Relaxed structures: BaMoO3

In BaMoO3, one Ba atom in 8 was replaced by Ti or Nb. All runs used one cell of 40 atoms, in which the atoms and the lattice relaxed.

BaMoO3 (Pm-3m), relaxed in r2SCAN+D3(BJ)-ATM:
{"group": "Pm-3m", "cell": {"a": 4.03}, "sites": [["Ba", "1a", 0, 0, 0], ["Mo", "1b", 0.5, 0.5, 0.5], ["O", "3c", 0, 0.5, 0.5]]}

Ti substituting for Ba in BaMoO3 (Pm-3m), 1 in 8, spin-polarized, relaxed in r2SCAN (doubtful: the cell's symmetry or starting geometry may have kept it from a lower structure):
{"group": "Pm-3m", "cell": {"a": 8.039}, "sites": [["Ba", "1b", 0.5, 0.5, 0.5], ["Ba", "3c", 0, 0.5, 0.5], ["Ba", "3d", 0, 0, 0.5], ["Mo", "8g", 0.2479, 0.2479, 0.2479], ["O", "12i", 0, 0.245, 0.245], ["O", "12j", 0.2486, 0.2486, 0.5], ["Ti", "1a", 0, 0, 0]]}

Ti substituting for Ba in BaMoO3 (Pm-3m), 1 in 8, spin-polarized, relaxed in PBEsol (doubtful: the cell's symmetry or starting geometry may have kept it from a lower structure):
{"group": "Pm-3m", "cell": {"a": 7.982}, "sites": [["Ba", "1b", 0.5, 0.5, 0.5], ["Ba", "3c", 0, 0.5, 0.5], ["Ba", "3d", 0, 0, 0.5], ["Mo", "8g", 0.2481, 0.2481, 0.2481], ["O", "12i", 0, 0.2451, 0.2451], ["O", "12j", 0.2488, 0.2488, 0.5], ["Ti", "1a", 0, 0, 0]]}

Ti substituting for Ba in BaMoO3 (Pm-3m), 1 in 8, spin-polarized, relaxed in r2SCAN+D3(BJ)-ATM (doubtful: the cell's symmetry or starting geometry may have kept it from a lower structure):
{"group": "Pm-3m", "cell": {"a": 8.024}, "sites": [["Ba", "1b", 0.5, 0.5, 0.5], ["Ba", "3c", 0, 0.5, 0.5], ["Ba", "3d", 0, 0, 0.5], ["Mo", "8g", 0.2479, 0.2479, 0.2479], ["O", "12i", 0, 0.245, 0.245], ["O", "12j", 0.2487, 0.2487, 0.5], ["Ti", "1a", 0, 0, 0]]}

Nb substituting for Ba in BaMoO3 (Pm-3m), 1 in 8, relaxed in r2SCAN (doubtful: the cell's symmetry or starting geometry may have kept it from a lower structure):
{"group": "Pm-3m", "cell": {"a": 8.037}, "sites": [["Ba", "1b", 0.5, 0.5, 0.5], ["Ba", "3c", 0, 0.5, 0.5], ["Ba", "3d", 0, 0, 0.5], ["Mo", "8g", 0.2477, 0.2477, 0.2477], ["Nb", "1a", 0, 0, 0], ["O", "12i", 0, 0.243, 0.243], ["O", "12j", 0.2485, 0.2485, 0.5]]}

Nb substituting for Ba in BaMoO3 (Pm-3m), 1 in 8, relaxed in PBEsol (doubtful: the cell's symmetry or starting geometry may have kept it from a lower structure):
{"group": "Pm-3m", "cell": {"a": 7.978}, "sites": [["Ba", "1b", 0.5, 0.5, 0.5], ["Ba", "3c", 0, 0.5, 0.5], ["Ba", "3d", 0, 0, 0.5], ["Mo", "8g", 0.2479, 0.2479, 0.2479], ["Nb", "1a", 0, 0, 0], ["O", "12i", 0, 0.2425, 0.2425], ["O", "12j", 0.2486, 0.2486, 0.5]]}

Nb substituting for Ba in BaMoO3 (Pm-3m), 1 in 8, relaxed in r2SCAN+D3(BJ)-ATM (doubtful: the cell's symmetry or starting geometry may have kept it from a lower structure):
{"group": "Pm-3m", "cell": {"a": 8.021}, "sites": [["Ba", "1b", 0.5, 0.5, 0.5], ["Ba", "3c", 0, 0.5, 0.5], ["Ba", "3d", 0, 0, 0.5], ["Mo", "8g", 0.2478, 0.2478, 0.2478], ["Nb", "1a", 0, 0, 0], ["O", "12i", 0, 0.2428, 0.2428], ["O", "12j", 0.2485, 0.2485, 0.5]]}
